Relaxed structures: SiS2

The crystal structure of SiS2 was changed from I-42d to pyrite, P42/nmc or trigonal prismatic (2H). The composition was held, and the atoms and the lattice relaxed within each structure's symmetry.

SiS2 (Pa-3), relaxed in PBE+D3(BJ) (GPAW):
{"group": "Pa-3", "cell": {"a": 5.688}, "sites": [["S", "8c", 0.152, 0.652, 0.848], ["Si", "4a", 0, 0, 0]]}

SiS2 (P63/mmc), unstable to distortion according to a learned potential, relaxed in PBE+D3(BJ) (GPAW):
{"group": "P6_3/mmc", "cell": {"a": 3.212, "c": 11.719}, "sites": [["S", "4f", "1/3", "2/3", 0.6256], ["Si", "2c", "1/3", "2/3", 0.25]]}
